Computed properties of In3AlP2Bi2 (R3m)

This crystal was modelled from In3AlP2Sb2 (R3m; itself made from InP by substitution) by replacing Sb by Bi.

VASP relaxed the cell in PBEsol, with PBE PAW potentials (Al, P, In_d, Bi_d), a 450 eV cutoff, Gaussian smearing of 0.1 eV. A copy was also relaxed with the machine-learned potential SevenNet-l3i5.

Computing times, on virtual CPUs of a shared server
Method | k-points | Work | Runs | Total CPU time
PBEsol (VASP) | 9×9×9 | 4 cells of 8 atoms, relaxed | 33 | 2.3 h
SCAN (VASP) | 9×9×9 | 4 cells of 8 atoms, fixed geometry | 16 | 7.5 h
SevenNet-l3i5 | n/a | 4 cells of 8 atoms, relaxed, some with phonons and elastic constants | 101 | 2.6 min
This crystal was computed as one of a series. A total includes any relaxation, mostly from another method's geometry, and further runs for band edges, spin states, other properties or references, whose cells and meshes can differ.

A machine-learned potential finds that this structure, once disturbed, distorts and gains at least 66 meV per atom. The density of states is a broadened average over interpolated bands, and can be 20% or more from the value at the Fermi level itself. The formation energy's elemental references include orthorhombic P.

Property | PBEsol | SevenNet-l3i5
Formation energy (eV/atom) | 0.013 | −0.034
Volume per atom (Å³) | 29.75 | 31.17
Bulk modulus (GPa) | n/a | 40
Density of states at E_F (states/eV per atom) | 0.16 | n/a
Shear modulus (GPa) | n/a | 12
Debye temperature from elasticity (K) | n/a | 154
Highest phonon at Γ (cm⁻¹) | n/a | 311

It has no band gap in PBEsol.

At 0 K, local-orbital PBEsol in the program SIESTA finds no imaginary vibration at the zone centre, though SevenNet-l3i5 finds a vibration that is very soft or unstable.

The crystal is trigonal (R3m). Its primitive cell in fractional coordinates:
a, b, c = 4.334, 4.334, 14.842 Å; α, β, γ = 98.4°, 98.4°, 60°
Al 0.2595 0.2595 0.7786
P 0.9387 0.9387 0.8161
P 0.6817 0.6817 0.0451
In 0.9975 0.9975 0.9924
In 0.5009 0.5009 0.5028
In 0.7393 0.7393 0.218
Bi 0.1967 0.1967 0.5901
Bi 0.4356 0.4356 0.3069